Relaxed structures: Fe2Ni9Ge

In Fe2Ni9Ge, every Ge atom was replaced by Si or Pb. Each began in the structure of Fe2Ni9Ge, and the atoms and the lattice relaxed within its symmetry.

Fe2Ni9Ge (P4/mmm), spin-polarized, relaxed in PBEsol (our DFT code):
{"group": "P4/mmm", "cell": {"a": 3.506, "c": 10.479}, "sites": [["Fe", "2g", 0, 0, 0.3348], ["Ge", "1a", 0, 0, 0], ["Ni", "1c", 0.5, 0.5, 0], ["Ni", "2e", 0, 0.5, 0.5], ["Ni", "2h", 0.5, 0.5, 0.3345], ["Ni", "4i", 0, 0.5, 0.1703]]}

Fe2Ni9Ge (P4/mmm), spin-polarized, relaxed in BEEF-vdW (VASP):
{"group": "P4/mmm", "cell": {"a": 3.577, "c": 10.688}, "sites": [["Fe", "2g", 0, 0, 0.3347], ["Ge", "1a", 0, 0, 0], ["Ni", "1c", 0.5, 0.5, 0], ["Ni", "2e", 0, 0.5, 0.5], ["Ni", "2h", 0.5, 0.5, 0.3342], ["Ni", "4i", 0, 0.5, 0.1699]]}

Fe2Ni9Ge (P4/mmm), spin-polarized, relaxed in r2SCAN+rVV10 (our DFT code):
{"group": "P4/mmm", "cell": {"a": 3.511, "c": 10.533}, "sites": [["Fe", "2g", 0, 0, 0.3348], ["Ge", "1a", 0, 0, 0], ["Ni", "1c", 0.5, 0.5, 0], ["Ni", "2e", 0, 0.5, 0.5], ["Ni", "2h", 0.5, 0.5, 0.3339], ["Ni", "4i", 0, 0.5, 0.1696]]}

Fe2Ni9Ge (P4/mmm), spin-polarized, relaxed in HSE06 (our DFT code):
{"group": "P4/mmm", "cell": {"a": 3.568, "c": 10.633}, "sites": [["Fe", "2g", 0, 0, 0.334], ["Ge", "1a", 0, 0, 0], ["Ni", "1c", 0.5, 0.5, 0], ["Ni", "2e", 0, 0.5, 0.5], ["Ni", "2h", 0.5, 0.5, 0.3337], ["Ni", "4i", 0, 0.5, 0.1681]]}

Fe2Ni9Si (P4/mmm), spin-polarized, relaxed in BEEF-vdW (VASP):
{"group": "P4/mmm", "cell": {"a": 3.555, "c": 10.593}, "sites": [["Fe", "2g", 0, 0, 0.3322], ["Ni", "1c", 0.5, 0.5, 0], ["Ni", "2e", 0, 0.5, 0.5], ["Ni", "2h", 0.5, 0.5, 0.3317], ["Ni", "4i", 0, 0.5, 0.1636], ["Si", "1a", 0, 0, 0]]}

Fe2Ni9Si (P4/mmm), spin-polarized, relaxed in r2SCAN+rVV10 (our DFT code):
{"group": "P4/mmm", "cell": {"a": 3.49, "c": 10.456}, "sites": [["Fe", "2g", 0, 0, 0.3326], ["Ni", "1c", 0.5, 0.5, 0], ["Ni", "2e", 0, 0.5, 0.5], ["Ni", "2h", 0.5, 0.5, 0.3316], ["Ni", "4i", 0, 0.5, 0.164], ["Si", "1a", 0, 0, 0]]}

Fe2Ni9Si (P4/mmm), spin-polarized, relaxed in HSE06 (our DFT code):
{"group": "P4/mmm", "cell": {"a": 3.553, "c": 10.513}, "sites": [["Fe", "2g", 0, 0, 0.3314], ["Ni", "1c", 0.5, 0.5, 0], ["Ni", "2e", 0, 0.5, 0.5], ["Ni", "2h", 0.5, 0.5, 0.3313], ["Ni", "4i", 0, 0.5, 0.1628], ["Si", "1a", 0, 0, 0]]}

Fe2Ni9Pb (P4/mmm), spin-polarized, relaxed in BEEF-vdW (VASP):
{"group": "P4/mmm", "cell": {"a": 3.675, "c": 10.891}, "sites": [["Fe", "2g", 0, 0, 0.3426], ["Ni", "1c", 0.5, 0.5, 0], ["Ni", "2e", 0, 0.5, 0.5], ["Ni", "2h", 0.5, 0.5, 0.3425], ["Ni", "4i", 0, 0.5, 0.1886], ["Pb", "1a", 0, 0, 0]]}

Fe2Ni9Pb (P4/mmm), spin-polarized, relaxed in r2SCAN+rVV10 (our DFT code):
{"group": "P4/mmm", "cell": {"a": 3.597, "c": 10.745}, "sites": [["Fe", "2g", 0, 0, 0.3419], ["Ni", "1c", 0.5, 0.5, 0], ["Ni", "2e", 0, 0.5, 0.5], ["Ni", "2h", 0.5, 0.5, 0.3415], ["Ni", "4i", 0, 0.5, 0.187], ["Pb", "1a", 0, 0, 0]]}

Fe2Ni9Pb (P4/mmm), spin-polarized, relaxed in HSE06 (our DFT code):
{"group": "P4/mmm", "cell": {"a": 3.63, "c": 10.959}, "sites": [["Fe", "2g", 0, 0, 0.3422], ["Ni", "1c", 0.5, 0.5, 0], ["Ni", "2e", 0, 0.5, 0.5], ["Ni", "2h", 0.5, 0.5, 0.342], ["Ni", "4i", 0, 0.5, 0.185], ["Pb", "1a", 0, 0, 0]]}

Fe2Ni9Pb (P4/mmm), held on the lattice of Fe2Ni9Ge, spin-polarized, relaxed in r2SCAN (our DFT code):
{"group": "P4/mmm", "cell": {"a": 3.523, "c": 10.57}, "sites": [["Fe", "2g", 0, 0, 0.3415], ["Ni", "1c", 0.5, 0.5, 0], ["Ni", "2e", 0, 0.5, 0.5], ["Ni", "2h", 0.5, 0.5, 0.3411], ["Ni", "4i", 0, 0.5, 0.1856], ["Pb", "1a", 0, 0, 0]]}

Fe2Ni9Pb (P4/mmm), held on the lattice of Fe2Ni9Ge, spin-polarized, relaxed in PBEsol (our DFT code):
{"group": "P4/mmm", "cell": {"a": 3.506, "c": 10.479}, "sites": [["Fe", "2g", 0, 0, 0.3415], ["Ni", "1c", 0.5, 0.5, 0], ["Ni", "2e", 0, 0.5, 0.5], ["Ni", "2h", 0.5, 0.5, 0.3416], ["Ni", "4i", 0, 0.5, 0.1859], ["Pb", "1a", 0, 0, 0]]}

Fe2Ni9Pb (P4/mmm), held on the lattice of Fe2Ni9Ge, spin-polarized, relaxed in BEEF-vdW (VASP):
{"group": "P4/mmm", "cell": {"a": 3.577, "c": 10.688}, "sites": [["Fe", "2g", 0, 0, 0.3419], ["Ni", "1c", 0.5, 0.5, 0], ["Ni", "2e", 0, 0.5, 0.5], ["Ni", "2h", 0.5, 0.5, 0.3419], ["Ni", "4i", 0, 0.5, 0.1864], ["Pb", "1a", 0, 0, 0]]}

Fe2Ni9Pb (P4/mmm), held on the lattice of Fe2Ni9Ge, spin-polarized, relaxed in r2SCAN+rVV10 (our DFT code):
{"group": "P4/mmm", "cell": {"a": 3.51, "c": 10.535}, "sites": [["Fe", "2g", 0, 0, 0.3414], ["Ni", "1c", 0.5, 0.5, 0], ["Ni", "2e", 0, 0.5, 0.5], ["Ni", "2h", 0.5, 0.5, 0.341], ["Ni", "4i", 0, 0.5, 0.1854], ["Pb", "1a", 0, 0, 0]]}

Fe2Ni9Pb (P4/mmm), held on the lattice of Fe2Ni9Ge, spin-polarized, relaxed in HSE06 (our DFT code):
{"group": "P4/mmm", "cell": {"a": 3.568, "c": 10.637}, "sites": [["Fe", "2g", 0, 0, 0.3415], ["Ni", "1c", 0.5, 0.5, 0], ["Ni", "2e", 0, 0.5, 0.5], ["Ni", "2h", 0.5, 0.5, 0.3413], ["Ni", "4i", 0, 0.5, 0.1841], ["Pb", "1a", 0, 0, 0]]}
